Relaxed structures: SrCo2Ge2

Films of SrCo2Ge2 with (101) faces were cut to different thicknesses. Each has the bulk's composition, and bare surfaces. Indices refer to the conventional cell of the ordered crystal (I4/mmm). The in-plane lattice was held at the bulk's, and all atoms relaxed.

The (101) surface of SrCo2Ge2 (I4/mmm), 3.7 Å film, relaxed in PBEsol (GPAW):
5
Lattice="3.9832 0 0 -1.9916 5.712 0 0 0 15.6975" pbc="T T F"
Ge 1.992 1.293 6.182
Co 0 1.6 7.2
Sr 1.992 4.323 7.849
Co 1.992 1.334 8.497
Ge 0 1.642 9.515

The (101) surface of SrCo2Ge2 (I4/mmm), 7.5 Å film, relaxed in PBEsol (GPAW):
10
Lattice="3.9832 0 0 -1.9916 5.712 0 0 0 19.4306" pbc="T T F"
Ge 1.992 1.005 6.635
Co 0 1.311 7.494
Sr 1.992 4.091 7.512
Co 1.992 1.235 9.015
Ge 0 2.392 9.489
Ge 0 4.866 9.942
Co 0 0.311 10.416
Co 1.992 0.235 11.936
Sr 1.992 3.167 11.919
Ge 0 0.541 12.796

The (101) surface of SrCo2Ge2 (I4/mmm), 11.2 Å film, relaxed in PBEsol (GPAW):
15
Lattice="3.9832 0 0 -1.9916 5.712 0 0 0 23.1636" pbc="T T F"
Ge 1.992 1.207 6.414
Co 0 1.516 7.233
Sr 1.992 4.299 7.59
Co 1.992 1.184 8.832
Ge 0 2.309 9.334
Ge 0 5.032 10.203
Co 0 0.424 10.658
Sr 1.992 2.935 11.582
Co 0 5.445 12.506
Ge 0 0.838 12.96
Ge 0 3.561 13.83
Co 1.992 4.685 14.331
Sr 1.992 1.571 15.574
Co 0 4.353 15.93
Ge 1.992 4.663 16.75
